Relaxed structures: LuAgSn

The outermost plane of Ag on both faces of a (10-10) film of LuAgSn was replaced by Li, Cu or Au. The film has 12 atoms in its cell. They relaxed, at the in-plane lattice that an earlier step gave it.

A (10-10) film of LuAgSn, about 8 Å thick, relaxed in PBEsol:
12
Lattice="4.624 0 0 0 7.1481 0 0 0 19.6742" pbc="T T F"
Sn 0 5.274 6.449
Ag 0 2.401 6.477
Lu 2.312 7.052 7.72
Lu 2.312 3.667 7.833
Sn 0 1.512 9.09
Ag 0 5.74 9.22
Ag 2.312 2.166 10.454
Sn 2.312 5.086 10.584
Lu 0 0.093 11.842
Lu 0 3.478 11.955
Sn 2.312 1.7 13.225
Ag 2.312 5.976 13.197

A (10-10) film of LuAgSn, about 8 Å thick, relaxed in r2SCAN:
12
Lattice="4.624 0 0 0 7.1481 0 0 0 19.6742" pbc="T T F"
Ag 0 2.387 6.402
Sn 0 5.275 6.401
Lu 2.312 7.043 7.659
Lu 2.312 3.666 7.824
Sn 0 1.52 9.067
Ag 0 5.755 9.196
Ag 2.312 2.181 10.479
Sn 2.312 5.095 10.607
Lu 0 0.092 11.85
Lu 0 3.469 12.015
Sn 2.312 1.701 13.274
Ag 2.312 5.961 13.272

A (10-10) film of LuAgSn, about 8 Å thick, with Li for the outermost Ag, relaxed in PBEsol:
12
Lattice="4.624 0 0 0 7.1481 0 0 0 19.7762" pbc="T T F"
Li 0 2.224 6.167
Sn 0 5.255 6.561
Lu 2.312 7.037 7.92
Lu 2.312 3.751 7.998
Sn 0 1.652 8.96
Ag 0 5.726 9.308
Ag 2.312 2.152 10.468
Sn 2.312 5.226 10.816
Lu 0 0.177 11.779
Lu 0 3.462 11.856
Sn 2.312 1.681 13.216
Li 2.312 5.799 13.609

A (10-10) film of LuAgSn, about 8 Å thick, with Li for the outermost Ag, relaxed in r2SCAN:
12
Lattice="4.624 0 0 0 7.1481 0 0 0 19.7762" pbc="T T F"
Li 0 2.23 6.112
Sn 0 5.247 6.51
Lu 2.312 7.03 7.843
Lu 2.312 3.74 7.984
Sn 0 1.648 8.948
Ag 0 5.751 9.279
Ag 2.312 2.177 10.497
Sn 2.312 5.222 10.828
Lu 0 0.166 11.792
Lu 0 3.456 11.934
Sn 2.312 1.673 13.266
Li 2.312 5.804 13.664

A (10-10) film of LuAgSn, about 8 Å thick, with Cu for the outermost Ag, relaxed in PBEsol:
12
Lattice="4.624 0 0 0 7.1481 0 0 0 19.7762" pbc="T T F"
Sn 0 5.204 6.509
Cu 0 2.612 6.799
Lu 2.312 7.001 7.799
Lu 2.312 3.644 7.94
Sn 0 1.487 9.088
Ag 0 5.698 9.271
Ag 2.312 2.124 10.505
Sn 2.312 5.061 10.688
Lu 0 0.07 11.836
Lu 0 3.427 11.977
Cu 2.312 6.186 12.978
Sn 2.312 1.63 13.267

A (10-10) film of LuAgSn, about 8 Å thick, with Cu for the outermost Ag, relaxed in r2SCAN:
12
Lattice="4.624 0 0 0 7.1481 0 0 0 19.7762" pbc="T T F"
Sn 0 5.194 6.46
Cu 0 2.603 6.762
Lu 2.312 6.997 7.725
Lu 2.312 3.645 7.936
Sn 0 1.489 9.066
Ag 0 5.718 9.244
Ag 2.312 2.144 10.532
Sn 2.312 5.063 10.71
Lu 0 0.071 11.84
Lu 0 3.423 12.052
Cu 2.312 6.177 13.014
Sn 2.312 1.619 13.316

A (10-10) film of LuAgSn, about 8 Å thick, with Au for the outermost Ag, relaxed in PBEsol:
12
Lattice="4.624 0 0 0 7.1481 0 0 0 19.7762" pbc="T T F"
Sn 0 5.298 6.46
Au 0 2.47 6.673
Lu 2.312 7.07 7.733
Lu 2.312 3.639 7.834
Sn 0 1.449 9.207
Ag 0 5.72 9.254
Ag 2.312 2.146 10.522
Sn 2.312 5.023 10.569
Lu 0 0.065 11.942
Lu 0 3.496 12.044
Au 2.312 6.045 13.104
Sn 2.312 1.724 13.316

A (10-10) film of LuAgSn, about 8 Å thick, with Au for the outermost Ag, relaxed in r2SCAN:
12
Lattice="4.624 0 0 0 7.1481 0 0 0 19.7762" pbc="T T F"
Sn 0 5.295 6.412
Au 0 2.465 6.624
Lu 2.312 7.061 7.671
Lu 2.312 3.643 7.827
Sn 0 1.45 9.185
Ag 0 5.732 9.233
Ag 2.312 2.158 10.543
Sn 2.312 5.024 10.591
Lu 0 0.069 11.949
Lu 0 3.487 12.105
Au 2.312 6.039 13.152
Sn 2.312 1.721 13.364
